Relaxed structures: Ti2Ag

In Ti2Ag, every Ag atom was replaced by Li, Au or Hg. Each began in the structure of Ti2Ag, and the atoms and the lattice relaxed within its symmetry.

Ti2Ag (I4/mmm), relaxed in rVV10 (VASP):
{"group": "I4/mmm", "cell": {"a": 2.943, "c": 12.126}, "sites": [["Ag", "2a", 0, 0, 0], ["Ti", "4e", 0, 0, 0.3273]]}

Ti2Ag (I4/mmm), relaxed in OFR2 (VASP):
{"group": "I4/mmm", "cell": {"a": 2.916, "c": 11.823}, "sites": [["Ag", "2a", 0, 0, 0], ["Ti", "4e", 0, 0, 0.3287]]}

Ti2Li (I4/mmm), relaxed in r2SCAN (our DFT code):
{"group": "I4/mmm", "cell": {"a": 2.781, "c": 14.326}, "sites": [["Li", "2a", 0, 0, 0], ["Ti", "4e", 0, 0, 0.3167]]}

Ti2Li (I4/mmm), relaxed in rVV10 (VASP):
{"group": "I4/mmm", "cell": {"a": 2.8, "c": 13.897}, "sites": [["Li", "2a", 0, 0, 0], ["Ti", "4e", 0, 0, 0.3194]]}

Ti2Li (I4/mmm), relaxed in OFR2 (VASP):
{"group": "I4/mmm", "cell": {"a": 2.778, "c": 14.037}, "sites": [["Li", "2a", 0, 0, 0], ["Ti", "4e", 0, 0, 0.3175]]}

Ti2Li (I4/mmm), relaxed in r2SCAN+SOC (our DFT code):
{"group": "I4/mmm", "cell": {"a": 2.781, "c": 14.333}, "sites": [["Li", "2a", 0, 0, 0], ["Ti", "4e", 0, 0, 0.3167]]}

Ti2Li (I4/mmm), relaxed in HSE06 (our DFT code):
{"group": "I4/mmm", "cell": {"a": 2.773, "c": 14.514}, "sites": [["Li", "2a", 0, 0, 0], ["Ti", "4e", 0, 0, 0.3152]]}

Ti2Li (I4/mmm), relaxed in HISS (our DFT code):
{"group": "I4/mmm", "cell": {"a": 2.766, "c": 14.598}, "sites": [["Li", "2a", 0, 0, 0], ["Ti", "4e", 0, 0, 0.3145]]}

Ti2Au (I4/mmm), relaxed in rVV10 (VASP):
{"group": "I4/mmm", "cell": {"a": 3.044, "c": 11.34}, "sites": [["Au", "2a", 0, 0, 0], ["Ti", "4e", 0, 0, 0.3305]]}

Ti2Au (I4/mmm), relaxed in OFR2 (VASP):
{"group": "I4/mmm", "cell": {"a": 3.002, "c": 11.123}, "sites": [["Au", "2a", 0, 0, 0], ["Ti", "4e", 0, 0, 0.3322]]}

Ti2Au (I4/mmm), relaxed in r2SCAN+SOC (our DFT code):
{"group": "I4/mmm", "cell": {"a": 3.026, "c": 11.087}, "sites": [["Au", "2a", 0, 0, 0], ["Ti", "4e", 0, 0, 0.3326]]}

Ti2Au (I4/mmm), relaxed in HISS (our DFT code):
{"group": "I4/mmm", "cell": {"a": 2.996, "c": 11.211}, "sites": [["Au", "2a", 0, 0, 0], ["Ti", "4e", 0, 0, 0.3308]]}

Ti2Hg (I4/mmm), relaxed in PBEsol (our DFT code):
{"group": "I4/mmm", "cell": {"a": 2.869, "c": 12.794}, "sites": [["Hg", "2a", 0, 0, 0], ["Ti", "4e", 0, 0, 0.326]]}

Ti2Hg (I4/mmm), relaxed in rVV10 (VASP):
{"group": "I4/mmm", "cell": {"a": 2.934, "c": 13.048}, "sites": [["Hg", "2a", 0, 0, 0], ["Ti", "4e", 0, 0, 0.3244]]}

Ti2Hg (I4/mmm), relaxed in OFR2 (VASP):
{"group": "I4/mmm", "cell": {"a": 2.884, "c": 12.808}, "sites": [["Hg", "2a", 0, 0, 0], ["Ti", "4e", 0, 0, 0.326]]}

Ti2Hg (I4/mmm), relaxed in r2SCAN+SOC (our DFT code):
{"group": "I4/mmm", "cell": {"a": 2.888, "c": 12.881}, "sites": [["Hg", "2a", 0, 0, 0], ["Ti", "4e", 0, 0, 0.3262]]}

Ti2Hg (I4/mmm), relaxed in HSE06 (our DFT code):
{"group": "I4/mmm", "cell": {"a": 2.879, "c": 13.049}, "sites": [["Hg", "2a", 0, 0, 0], ["Ti", "4e", 0, 0, 0.3238]]}

Ti2Hg (I4/mmm), relaxed in HISS (our DFT code):
{"group": "I4/mmm", "cell": {"a": 2.871, "c": 13.013}, "sites": [["Hg", "2a", 0, 0, 0], ["Ti", "4e", 0, 0, 0.3236]]}

Ti2Li (I4/mmm), held on the lattice of Ti2Ag, relaxed in r2SCAN (our DFT code):
{"group": "I4/mmm", "cell": {"a": 2.93, "c": 11.937}, "sites": [["Li", "2a", 0, 0, 0], ["Ti", "4e", 0, 0, 0.3249]]}

Ti2Li (I4/mmm), held on the lattice of Ti2Ag, relaxed in PBEsol (our DFT code):
{"group": "I4/mmm", "cell": {"a": 2.896, "c": 11.874}, "sites": [["Li", "2a", 0, 0, 0], ["Ti", "4e", 0, 0, 0.3248]]}

Ti2Li (I4/mmm), held on the lattice of Ti2Ag, relaxed in rVV10 (VASP):
{"group": "I4/mmm", "cell": {"a": 2.943, "c": 12.126}, "sites": [["Li", "2a", 0, 0, 0], ["Ti", "4e", 0, 0, 0.3251]]}

Ti2Li (I4/mmm), held on the lattice of Ti2Ag, relaxed in OFR2 (VASP):
{"group": "I4/mmm", "cell": {"a": 2.916, "c": 11.822}, "sites": [["Li", "2a", 0, 0, 0], ["Ti", "4e", 0, 0, 0.3252]]}

Ti2Li (I4/mmm), held on the lattice of Ti2Ag, relaxed in r2SCAN+SOC (our DFT code):
{"group": "I4/mmm", "cell": {"a": 2.932, "c": 11.91}, "sites": [["Li", "2a", 0, 0, 0], ["Ti", "4e", 0, 0, 0.3249]]}

Ti2Li (I4/mmm), held on the lattice of Ti2Ag, relaxed in HSE06 (our DFT code):
{"group": "I4/mmm", "cell": {"a": 2.934, "c": 11.93}, "sites": [["Li", "2a", 0, 0, 0], ["Ti", "4e", 0, 0, 0.3239]]}

Ti2Li (I4/mmm), held on the lattice of Ti2Ag, relaxed in HISS (our DFT code):
{"group": "I4/mmm", "cell": {"a": 2.927, "c": 11.92}, "sites": [["Li", "2a", 0, 0, 0], ["Ti", "4e", 0, 0, 0.3236]]}
